Relaxed structures: Cd4Mg2S5Te

One point defect at a time was put into Cd4Mg2S5Te: Te vacancy; Cd-on-Te antisite; S interstitial. The perfect cell has 48 atoms. Its lattice was held, and the atoms relaxed.

A neutral Te vacancy in Cd4Mg2S5Te (P3m1), 48-atom cell, relaxed in PBE:
{"group": "P3m1", "cell": {"a": 8.451, "c": 20.706}, "sites": [["Cd", "1a", 0, 0, 0.5031], ["Cd", "1a", 0, 0, 0.9657], ["Cd", "1b", "1/3", "2/3", 0.3316], ["Cd", "1c", "2/3", "1/3", 0.6665], ["Cd", "3d", 0.0032, 0.5016, 0.502], ["Cd", "3d", 0.0052, 0.5026, 0.9932], ["Cd", "3d", 0.1667, 0.3333, 0.6686], ["Cd", "3d", 0.3319, 0.1659, 0.3388], ["Mg", "1b", "1/3", "2/3", 0.8274], ["Mg", "1c", "2/3", "1/3", 0.179], ["Mg", "3d", 0.1337, 0.2673, 0.1767], ["Mg", "3d", 0.336, 0.168, 0.8263], ["S", "1a", 0, 0, 0.628], ["S", "1b", "1/3", "2/3", 0.4586], ["S", "1b", "1/3", "2/3", 0.9465], ["S", "1c", "2/3", "1/3", 0.2985], ["S", "1c", "2/3", "1/3", 0.7919], ["S", "3d", 0.0012, 0.5006, 0.6271], ["S", "3d", 0.1645, 0.329, 0.2956], ["S", "3d", 0.1664, 0.3327, 0.7937], ["S", "3d", 0.3333, 0.1666, 0.4631], ["S", "3d", 0.3388, 0.1694, 0.9467], ["Te", "3d", 0.0121, 0.506, 0.1286]]}

A neutral Cd-on-Te antisite in Cd4Mg2S5Te (P3m1), 48-atom cell, spin-polarized, relaxed in PBE:
{"group": "P3m1", "cell": {"a": 8.451, "c": 20.706}, "sites": [["Cd", "1a", 0, 0, 0.1041], ["Cd", "1a", 0, 0, 0.5047], ["Cd", "1a", 0, 0, 0.9755], ["Cd", "1b", "1/3", "2/3", 0.3447], ["Cd", "1c", "2/3", "1/3", 0.6654], ["Cd", "3d", 0.1668, 0.3336, 0.6681], ["Cd", "3d", 0.336, 0.168, 0.3423], ["Cd", "3d", 0.5003, 0.0005, 0.5049], ["Cd", "3d", 0.5011, 0.0022, 0.9817], ["Mg", "1b", "1/3", "2/3", 0.825], ["Mg", "1c", "2/3", "1/3", 0.1808], ["Mg", "3d", 0.1635, 0.327, 0.1879], ["Mg", "3d", 0.3368, 0.1684, 0.8217], ["S", "1a", 0, 0, 0.628], ["S", "1b", "1/3", "2/3", 0.4668], ["S", "1b", "1/3", "2/3", 0.9446], ["S", "1c", "2/3", "1/3", 0.2992], ["S", "1c", "2/3", "1/3", 0.7881], ["S", "3d", 0.0011, 0.5005, 0.6278], ["S", "3d", 0.167, 0.334, 0.7917], ["S", "3d", 0.1673, 0.3347, 0.3041], ["S", "3d", 0.3338, 0.1669, 0.465], ["S", "3d", 0.3416, 0.1708, 0.9395], ["Te", "3d", 0.0034, 0.5017, 0.123]]}

A neutral S interstitial in Cd4Mg2S5Te (P3m1), 48-atom cell, relaxed in PBE:
49
Lattice="8.4508 0 0 -4.2254 7.3186 0 0 0 20.7064" pbc="T T T"
Te -0.044 7.243 2.249
Te 5.951 4.147 2.267
Te 4.498 6.664 2.265
Te 2.058 3.578 2.613
Mg 4.41 2.299 3.656
Mg 2.127 6.254 3.655
S 6.777 1.423 3.782
Mg -1.799 6.232 3.97
Mg 0.262 2.548 4.256
S 4.261 2.449 6.147
S 2.181 6.051 6.147
S -2.008 6.111 6.343
S 0.243 2.532 6.64
Cd 6.467 1.245 6.726
Cd 4.252 4.845 7.029
Cd 2.336 1.223 7.246
Cd 0.157 4.999 7.246
S 6.396 1.203 9.449
S 4.286 4.864 9.582
S 2.213 1.19 9.759
S 0.067 4.907 9.76
Cd 0.008 0.002 10.368
Cd -2.064 3.591 10.368
Cd 4.382 0.041 10.492
Cd 2.193 3.656 10.451
S 6.357 3.619 12.941
S 4.244 7.28 12.941
S 2.148 3.629 13.012
S 0.039 7.291 13.035
Cd 0.014 2.397 13.757
Cd 4.263 2.413 13.804
Cd -2.099 6.057 13.764
Cd 2.152 6.069 13.804
S -0.022 2.376 16.322
S -2.136 6.035 16.343
S 4.221 2.373 16.36
S 2.097 6.053 16.361
Mg 2.09 1.171 16.974
Mg 6.33 1.165 17.023
Mg -0.01 4.808 16.974
Mg 4.19 4.808 16.981
S 2.05 1.184 19.427
S -0.019 4.767 19.427
S 4.096 4.753 19.421
S 6.302 1.148 19.494
Cd 6.27 3.623 20.17
Cd -0.099 7.211 20.163
Cd 4.204 7.202 20.169
Cd 2.022 3.557 20.471
